Computed properties of Ba2BiVO6 (P4/mmm)

This crystal was built from Ba2SbVO6 (Amm2; itself made from BaTiO3 by substitution) by replacing Sb by Bi.

Structure relaxed by PBE in our DFT code. Also run on that structure: the hybrid HSE06 (our DFT code) and LDA (VASP). Relaxed separately: the machine-learned potential PET-OMat-S.

Computing times, on virtual CPUs of a shared Intel Xeon (Granite Rapids) server
Method | k-points | One run
PBE (our DFT code) | 4×8×8 | 81 s on 1 CPU
LDA (VASP) | 4×8×8 | not given
r2SCAN (our DFT code) | 4×8×8 | 3.6 min on 1 CPU
HSE06 (our DFT code) | 2×5×5 | 4.5 min on 2 CPUs
PET-OMat-S | n/a | under 1 s on 1 CPU
One run is the wall time to compute the 10-atom cell from scratch, at fixed geometry with those k-points, plus any analysis of its bands, orbitals and charges, which differs between methods.

A machine-learned potential finds that this structure, once disturbed, distorts and gains at least 116 meV per atom. The density of states is a broadened average over interpolated bands, and can be 20% or more from the value at the Fermi level itself. Bulk Ba2BiVO6 was computed with parallel spins. At its relaxed geometry under PBE, the lower of two antiparallel starts ends within 15 meV per magnetic atom, so the true order is left open.

Tetragonal, P4/mmm (No. 123), with a = 4.272 Å, c = 8.354 Å
O 2f (0, 1/2, 0), 2g (0, 0, 0.284), 2e (0, 1/2, 1/2)
V 1b (0, 0, 1/2)
Bi 1a (0, 0, 0)
Ba 2h (1/2, 1/2, 0.274)

Property | Method and value
Formation energy (eV/atom) | PBE gives −2.169
Spin moment per atom (μB) | PBE gives 0.07, HSE06 gives 0.13, LDA gives 0.00
Volume per atom (Å³) | PBE gives 15.24, PET-OMat-S gives 15.37
Bulk modulus (GPa) | PET-OMat-S gives 113
Density of states at E_F (states/eV per atom) | PBE gives 0.19, LDA gives 0.23

It has no band gap in PBE, and the states at the Fermi level are mainly V d and O p.

At 0 K, PET-OMat-S finds it unstable, with imaginary vibration at the zone centre (down to 280i cm⁻¹).